Crystal record: Bi4Te3SSe2 (Pm)

This crystal was modelled from Bi2Te2Se (P2/m; itself made from Bi2Te3 by substitution) by replacing 25% of the Te by S in an ordered pattern.

PBE+D3(BJ): plane-wave DFT (GPAW), gave the structure
MACE-MPA-0+D3(BJ): machine-learned potential, relaxed for itself

Computing times, on virtual CPUs of a shared server
Method | k-points | One run
PBE+D3(BJ) (GPAW) | 4×6×3 | 2.6 min on 4 CPUs
r2SCAN+D4 (VASP) | 4×6×3 | not given
MACE-MPA-0+D3(BJ) | n/a | under 1 s on 1 CPU
One run is the wall time to compute the 10-atom cell from scratch, at fixed geometry with those k-points, plus any analysis of its bands, orbitals and charges, which differs between methods.

Spin-orbit coupling is left out of the properties listed below, though the crystal holds Bi and Te. The formation energy's elemental references include the S8 molecule.

data_Bi4Te3SSe2
_symmetry_space_group_name_H-M 'Pm'
_symmetry_Int_Tables_number 6
_cell_length_a 7.351
_cell_length_b 4.243
_cell_length_c 10.033
_cell_angle_alpha 90
_cell_angle_beta 104.3
_cell_angle_gamma 90
loop_
_atom_site_label
_atom_site_fract_x
_atom_site_fract_y
_atom_site_fract_z
Se1 0.2972 0.5 0.373
Se2 0.711 0.5 0.6288
S1 0.7833 0 0.3591
Te1 0.0021 0 0.013
Te2 0.1983 0 0.6091
Te3 0.5027 0.5 0.0014
Bi1 0.6012 0 0.7866
Bi2 0.4133 0 0.2177
Bi3 0.0887 0.5 0.7901
Bi4 0.9021 0.5 0.2211

Band gap (eV): PBE+D3(BJ) gives 0.52
Formation energy (eV/atom): PBE+D3(BJ) gives −0.293, MACE-MPA-0+D3(BJ) gives −0.323
Volume per atom (Å³): PBE+D3(BJ) gives 30.32, MACE-MPA-0+D3(BJ) gives 30.86
Bulk modulus (GPa): MACE-MPA-0+D3(BJ) gives 31

In PBE+D3(BJ) the gap is indirect; the valence edge is mainly Te p and Se p; the conduction edge is mainly Bi p. r2SCAN+D4 in the program VASP disagrees on the band gap, giving 0.80 eV.

At 0 K, MACE-MPA-0+D3(BJ) finds no imaginary vibration in a supercell of 80 atoms. Its PBE+D3(BJ) energy of mixing from Bi2Te2Se and Bi2S2Se in the P2/m structure is +19 meV/atom.